In2Ga2Al3As7 (R3m)

In2Ga2Al3As7 was derived from In2Ga2Al3P7 (R3m; itself made from InP by substitution) by replacing P by As.

How was it computed?
We optimised the atoms and lattice with plane-wave r2SCAN, keeping the symmetry. We then ran the hybrid HSE06 on the result.

Computing times, on virtual CPUs of a shared AMD EPYC server
Method | k-points | One run
r2SCAN | 7×7×7 | 2.2 min on 2 CPUs
r2SCAN+rVV10 | 7×7×7 | 80 s on 2 CPUs
HSE06 | 4×4×4 | 1.8 min on 4 CPUs
PBE0-1/3+SOC | 4×4×4 | 5.9 min on 16 CPUs
One run is the wall time to compute the 14-atom cell from scratch, at fixed geometry with those k-points, plus any analysis of its bands, orbitals and charges, which differs between methods.

For the thermal conductivity, force constants were fitted to randomly displaced supercells, with k-meshes of their own, for the phonons' Boltzmann equation with three-phonon, four-phonon and isotope scattering. The crystal is perfect, ordered and at its 0 K volume, and conduction and scattering by electrons are left out. With r2SCAN or PBEsol, half of about 90 measured crystals came within a fifth and nine in ten within a factor of 2, not counting the softest and most anharmonic, for which no value is given. Where no program gave Born charges under r2SCAN, PBEsol's were used, which in eleven tests changed a value by up to 4%. A random alloy can conduct several times less than an ordered one, and tens of times less if its masses differ widely. A learned potential lacks long-range dipole forces, and is typically 10 to 25% from DFT.

What does the calculation predict?
Method | Band gap (eV) | Formation energy (eV/atom) | Volume per atom (Å³) | Mean lattice thermal conductivity at 300 K (W/(m K))
r2SCAN | 0.62 | −0.488 | 24.39 | 19.6
HSE06 | 0.99 | n/a | n/a | n/a

In r2SCAN the gap is direct; the valence edge is mainly As p; the conduction edge is mainly Ga s and As s. PBE0-1/3 typically makes a semiconductor's gap 1.1 eV too wide. The hybrid PBE0-1/3+SOC in a DFT program disagrees on the band gap, giving 1.98 eV. PBEsol in a DFT program disagrees on the band gap, giving 0.17 eV. The tight-binding model GFN1-xTB has no result, as it failed a test of convergence.

What is known of its stability?
At 0 K, r2SCAN finds no imaginary vibration at the zone centre.

Where are the atoms?
The crystal is trigonal (R3m). Its primitive cell in POSCAR format:
In2Ga2Al3As7
1.0
2.0482 3.5476 0
-2.0482 3.5476 0
0 -2.365 23.4987
Al As Ga In
3 7 2 2
Direct
0.9992 0.9992 0.9977
0.2865 0.2865 0.8594
0.5738 0.5738 0.7214
0.9643 0.9643 0.8929
0.2516 0.2516 0.7547
0.5392 0.5392 0.6175
0.8206 0.8206 0.4619
0.1082 0.1082 0.3246
0.3897 0.3897 0.1692
0.6769 0.6769 0.0308
0.1429 0.1429 0.4286
0.7119 0.7119 0.1356
0.858 0.858 0.5741
0.4272 0.4272 0.2815